Relaxed structures: VOBr

Sheets with different numbers of (001) layers were taken from layered VOBr, stacked as in the bulk. Each sheet stands free in vacuum, and its atoms and in-plane lattice relaxed.

VOBr (Pmmn), spin-polarized, relaxed in PBE+D3(BJ):
{"group": "Pmmn", "origin": 2, "cell": {"a": 3.41, "b": 3.763, "c": 8.277}, "sites": [["Br", "2b", 0.25, 0.75, 0.8271], ["O", "2b", 0.25, 0.75, 0.4547], ["V", "2a", 0.25, 0.25, 0.3941]]}

A sheet of VOBr (Pmmn), 1 layer, spin-polarized, relaxed in PBE+D3(BJ):
6
Lattice="3.4113 0 0 0 3.7517 0 0 0 18.4146" pbc="T T F"
Br 0 1.876 6.483
V 1.706 1.876 8.321
O 1.706 0 8.845
O 0 1.876 9.57
V 0 0 10.094
Br 1.706 0 11.932

A sheet of VOBr (Pmmn), 2 layers, spin-polarized, relaxed in PBE+D3(BJ):
12
Lattice="3.4123 0 0 0 3.7513 0 0 0 26.6921" pbc="T T F"
Br 0 1.876 6.466
V 1.706 1.876 8.303
O 1.706 0 8.824
O 0 1.876 9.553
V 0 0 10.075
Br 1.706 0 11.906
Br 0 1.876 14.786
V 1.706 1.876 16.617
O 1.706 0 17.14
O 0 1.876 17.868
V 0 0 18.389
Br 1.706 0 20.226
